Relaxed structures: Co2Cu

One point defect at a time was put into Co2Cu: Cu-on-Co antisite; Cu vacancy. The perfect cell has 27 atoms. Its lattice was held, and the atoms relaxed.

A neutral Cu-on-Co antisite in Co2Cu (I4/mmm), 27-atom cell, spin-polarized, relaxed in PBE:
{"group": "I4mm", "cell": {"a": 7.637, "c": 10.462}, "sites": [["Co", "2a", 0, 0, 0.9938], ["Co", "8c", 0.1664, 0.1664, 0.8406], ["Co", "8c", 0.1667, 0.1667, 0.4939], ["Co", "8d", 0, 0.3326, 0.9934], ["Co", "8d", 0, 0.3365, 0.3413], ["Cu", "2a", 0, 0, 0.3305], ["Cu", "2a", 0, 0, 0.6667], ["Cu", "8c", 0.1684, 0.1684, 0.1661], ["Cu", "8d", 0, 0.3333, 0.6668]]}

A neutral Cu vacancy in Co2Cu (I4/mmm), 27-atom cell, spin-polarized, relaxed in PBE:
{"group": "I4/mmm", "cell": {"a": 7.637, "c": 10.462}, "sites": [["Co", "4e", 0, 0, 0.327], ["Co", "16m", 0.1655, 0.1655, 0.1742], ["Co", "16n", 0, 0.3344, 0.3275], ["Cu", "8h", 0.168, 0.168, 0.5], ["Cu", "8i", 0, 0.328, 0]]}
